Relaxed structures: Ta3NbS8

In a sheet of Ta3NbS8, one S atom in 24 (next to 1 Nb and 2 Ta) was replaced by Cl, As or Se. All runs used one cell of 36 atoms, in which the atoms and the in-plane lattice relaxed.

Cl substituting for S (next to 1 Nb and 2 Ta) in a sheet of Ta3NbS8, 1 in 24, relaxed in PBEsol:
36
Lattice="0 11.4322 0 -9.8895 -5.7161 0 0 0 16.1345" pbc="T T F"
S -8.248 -0.955 6.485
S -1.652 -0.952 6.494
S -4.919 -0.946 6.49
S -6.594 1.912 6.545
S -3.299 1.901 6.496
S -8.238 4.764 6.494
S -4.971 4.77 6.49
S -1.642 4.761 6.485
S -6.59 7.617 6.496
S -3.295 7.628 6.545
S 0 7.6 6.501
S 0 1.912 6.621
Ta -8.169 -2.808 8.053
Ta -4.977 -2.819 8.065
Nb -6.587 -0.054 8.064
Ta -3.286 -0.002 8.06
Ta -8.281 2.888 8.066
Ta -4.912 2.897 8.065
Ta -1.72 2.908 8.053
Ta -6.604 5.714 8.06
Nb -3.303 5.662 8.064
Ta 0 5.697 8.056
Ta -1.609 8.604 8.066
Nb 0 11.344 8.073
S -8.252 -0.951 9.634
S -1.665 -0.958 9.642
S -4.918 -0.945 9.635
S -6.593 1.909 9.583
S -3.297 1.896 9.627
S -8.225 4.758 9.642
S -4.971 4.771 9.635
S -1.638 4.765 9.634
S -6.592 7.612 9.627
S -3.297 7.626 9.583
S 0 7.592 9.624
Cl 0 1.921 9.667

As substituting for S (next to 1 Nb and 2 Ta) in a sheet of Ta3NbS8, 1 in 24, relaxed in PBEsol:
36
Lattice="0 11.3655 0 -9.9268 -5.6827 0 0 0 16.1345" pbc="T T F"
S 0 1.912 6.436
S -8.265 -0.943 6.481
S -4.954 -0.944 6.511
S -6.635 1.88 6.52
S -3.34 1.908 6.498
S -8.286 4.727 6.5
S -4.973 4.739 6.511
S -1.662 4.739 6.481
S -6.586 7.591 6.498
S -3.292 7.562 6.52
S -1.641 10.41 6.5
S 0 7.578 6.562
Ta -8.284 -2.874 7.999
Nb 0 0.089 8.04
Ta -1.643 2.809 7.999
Ta -4.92 -2.816 8.071
Nb -6.622 -0.019 8.078
Ta -3.268 -0.015 8.06
Ta -8.246 2.864 8.086
Ta -5.007 2.866 8.071
Ta 0 5.604 8.059
Ta -6.659 5.668 8.06
Nb -3.305 5.663 8.078
Ta -1.681 8.547 8.086
S -6.616 -3.776 9.583
S -8.285 -0.98 9.617
S -4.941 -0.941 9.634
S -1.646 -0.921 9.632
S -6.623 1.883 9.639
S -3.31 1.906 9.583
S -4.986 4.742 9.634
S -1.642 4.703 9.617
S -8.281 4.762 9.632
S -3.304 7.566 9.639
S 0 7.559 9.602
As 0 1.924 9.908

Se substituting for S (next to 1 Nb and 2 Ta) in a sheet of Ta3NbS8, 1 in 24, relaxed in PBEsol:
36
Lattice="0 11.4517 0 -9.912 -5.7259 0 0 0 16.1345" pbc="T T F"
S -6.61 -3.818 6.539
S -8.257 -0.953 6.493
S -4.955 -0.951 6.491
S -1.646 -0.95 6.499
S -6.607 1.906 6.491
S -3.302 1.908 6.539
S -8.266 4.776 6.499
S -4.957 4.775 6.491
S -1.655 4.773 6.493
S -3.305 7.632 6.491
S 0 7.633 6.535
S 0 1.902 6.553
Ta -8.278 -2.828 8.067
Ta -4.918 -2.838 8.056
Nb -6.606 0.001 8.057
Ta -3.305 -0.045 8.061
Ta -8.223 2.88 8.055
Ta -4.994 2.888 8.056
Ta -1.634 2.898 8.067
Ta -6.607 5.681 8.061
Nb -3.306 5.727 8.057
Ta 0 5.686 8.06
Ta -1.69 8.606 8.055
Nb 0 11.427 8.084
S -4.959 -0.954 9.625
S -8.254 -0.938 9.628
S -6.607 1.906 9.619
S -3.316 1.906 9.583
S -8.251 4.757 9.633
S -4.953 4.772 9.625
S -1.658 4.788 9.628
S -6.596 7.632 9.583
S -3.305 7.631 9.619
S 0 7.635 9.579
S -1.661 10.483 9.633
Se 0 1.909 9.815
